Relaxed structures: MoS3

Biaxial strain was applied to MoS3 in the (001) plane. Positive strain is tensile. The atoms and the rest of the lattice relaxed, so that the only stress is the imposed one.

MoS3 (Imma), relaxed in r2SCAN:
{"group": "Imma", "cell": {"a": 6.83, "b": 8.056, "c": 5.608}, "sites": [["Mo", "4a", 0, 0, 0], ["S", "4e", 0, 0.25, 0.207], ["S", "8g", 0.25, 0.1166, 0.75]]}

MoS3 (Imma), relaxed in r2SCAN+SOC:
{"group": "Imma", "cell": {"a": 6.83, "b": 8.055, "c": 5.61}, "sites": [["Mo", "4a", 0, 0, 0], ["S", "4e", 0, 0.25, 0.793], ["S", "8g", 0.25, 0.1166, 0.25]]}

MoS3 (Imma), -2% biaxial strain in the (001) plane, relaxed in r2SCAN:
{"group": "Imma", "cell": {"a": 6.693, "b": 7.894, "c": 5.767}, "sites": [["Mo", "4a", 0, 0, 0], ["S", "4e", 0, 0.25, 0.2099], ["S", "8g", 0.25, 0.1154, 0.75]]}

MoS3 (Imma), -2% biaxial strain in the (001) plane, relaxed in PBEsol:
{"group": "Imma", "cell": {"a": 6.63, "b": 7.883, "c": 5.641}, "sites": [["Mo", "4a", 0, 0, 0], ["S", "4e", 0, 0.25, 0.7851], ["S", "8g", 0.25, 0.1147, 0.25]]}

MoS3 (Imma), -2% biaxial strain in the (001) plane, relaxed in r2SCAN+SOC:
{"group": "Imma", "cell": {"a": 6.693, "b": 7.894, "c": 5.769}, "sites": [["Mo", "4a", 0, 0, 0], ["S", "4e", 0, 0.25, 0.2098], ["S", "8g", 0.25, 0.1154, 0.75]]}

MoS3 (Imma), -2% biaxial strain in the (001) plane, relaxed in HSE06:
{"group": "Imma", "cell": {"a": 6.664, "b": 7.857, "c": 5.723}, "sites": [["Mo", "4a", 0, 0, 0], ["S", "4e", 0, 0.25, 0.2081], ["S", "8g", 0.25, 0.1164, 0.75]]}

MoS3 (Imma), -1% biaxial strain in the (001) plane, relaxed in r2SCAN:
{"group": "Imma", "cell": {"a": 6.761, "b": 7.974, "c": 5.686}, "sites": [["Mo", "4a", 0, 0, 0], ["S", "4e", 0, 0.25, 0.2084], ["S", "8g", 0.25, 0.116, 0.75]]}

MoS3 (Imma), -1% biaxial strain in the (001) plane, relaxed in PBEsol:
{"group": "Imma", "cell": {"a": 6.697, "b": 7.964, "c": 5.55}, "sites": [["Mo", "4a", 0, 0, 0], ["S", "4e", 0, 0.25, 0.7861], ["S", "8g", 0.25, 0.1154, 0.25]]}

MoS3 (Imma), -1% biaxial strain in the (001) plane, relaxed in r2SCAN+SOC:
{"group": "Imma", "cell": {"a": 6.761, "b": 7.975, "c": 5.687}, "sites": [["Mo", "4a", 0, 0, 0], ["S", "4e", 0, 0.25, 0.7916], ["S", "8g", 0.25, 0.116, 0.25]]}

MoS3 (Imma), -1% biaxial strain in the (001) plane, relaxed in HSE06:
{"group": "Imma", "cell": {"a": 6.732, "b": 7.937, "c": 5.638}, "sites": [["Mo", "4a", 0, 0, 0], ["S", "4e", 0, 0.25, 0.2057], ["S", "8g", 0.25, 0.1172, 0.75]]}

MoS3 (Imma), +1% biaxial strain in the (001) plane, relaxed in r2SCAN:
{"group": "Imma", "cell": {"a": 6.898, "b": 8.136, "c": 5.536}, "sites": [["Mo", "4a", 0, 0, 0], ["S", "4e", 0, 0.25, 0.2058], ["S", "8g", 0.25, 0.1171, 0.75]]}

MoS3 (Imma), +1% biaxial strain in the (001) plane, relaxed in PBEsol:
{"group": "Imma", "cell": {"a": 6.833, "b": 8.125, "c": 5.379}, "sites": [["Mo", "4a", 0, 0, 0], ["S", "4e", 0, 0.25, 0.7878], ["S", "8g", 0.25, 0.1166, 0.25]]}

MoS3 (Imma), +1% biaxial strain in the (001) plane, relaxed in r2SCAN+SOC:
{"group": "Imma", "cell": {"a": 6.898, "b": 8.136, "c": 5.537}, "sites": [["Mo", "4a", 0, 0, 0], ["S", "4e", 0, 0.25, 0.2058], ["S", "8g", 0.25, 0.1171, 0.75]]}

MoS3 (Imma), +1% biaxial strain in the (001) plane, relaxed in HSE06:
{"group": "Imma", "cell": {"a": 6.868, "b": 8.097, "c": 5.487}, "sites": [["Mo", "4a", 0, 0, 0], ["S", "4e", 0, 0.25, 0.7977], ["S", "8g", 0.25, 0.1185, 0.25]]}

MoS3 (Imma), +2% biaxial strain in the (001) plane, relaxed in r2SCAN:
{"group": "Imma", "cell": {"a": 6.966, "b": 8.216, "c": 5.467}, "sites": [["Mo", "4a", 0, 0, 0], ["S", "4e", 0, 0.25, 0.2047], ["S", "8g", 0.25, 0.1174, 0.75]]}

MoS3 (Imma), +2% biaxial strain in the (001) plane, relaxed in PBEsol:
{"group": "Imma", "cell": {"a": 6.9, "b": 8.205, "c": 5.299}, "sites": [["Mo", "4a", 0, 0, 0], ["S", "4e", 0, 0.25, 0.2116], ["S", "8g", 0.25, 0.1169, 0.75]]}

MoS3 (Imma), +2% biaxial strain in the (001) plane, relaxed in r2SCAN+SOC:
{"group": "Imma", "cell": {"a": 6.966, "b": 8.216, "c": 5.468}, "sites": [["Mo", "4a", 0, 0, 0], ["S", "4e", 0, 0.25, 0.2047], ["S", "8g", 0.25, 0.1174, 0.75]]}

MoS3 (Imma), +2% biaxial strain in the (001) plane, relaxed in HSE06:
{"group": "Imma", "cell": {"a": 6.936, "b": 8.178, "c": 5.418}, "sites": [["Mo", "4a", 0, 0, 0], ["S", "4e", 0, 0.25, 0.2009], ["S", "8g", 0.25, 0.1191, 0.75]]}

MoS3 (Imma), +2% biaxial strain in the (001) plane, other dimensions held, relaxed in r2SCAN:
{"group": "Imma", "cell": {"a": 6.966, "b": 8.216, "c": 5.608}, "sites": [["Mo", "4a", 0, 0, 0], ["S", "4e", 0, 0.25, 0.1974], ["S", "8g", 0.25, 0.117, 0.75]]}

MoS3 (Imma), +2% biaxial strain in the (001) plane, other dimensions held, relaxed in PBEsol:
{"group": "Imma", "cell": {"a": 6.9, "b": 8.205, "c": 5.462}, "sites": [["Mo", "4a", 0, 0, 0], ["S", "4e", 0, 0.25, 0.2026], ["S", "8g", 0.25, 0.1162, 0.75]]}

MoS3 (Imma), +2% biaxial strain in the (001) plane, other dimensions held, relaxed in r2SCAN+SOC:
{"group": "Imma", "cell": {"a": 6.966, "b": 8.216, "c": 5.61}, "sites": [["Mo", "4a", 0, 0, 0], ["S", "4e", 0, 0.25, 0.1974], ["S", "8g", 0.25, 0.117, 0.75]]}

MoS3 (Imma), +2% biaxial strain in the (001) plane, other dimensions held, relaxed in HSE06:
{"group": "Imma", "cell": {"a": 6.936, "b": 8.178, "c": 5.56}, "sites": [["Mo", "4a", 0, 0, 0], ["S", "4e", 0, 0.25, 0.193], ["S", "8g", 0.25, 0.1186, 0.75]]}
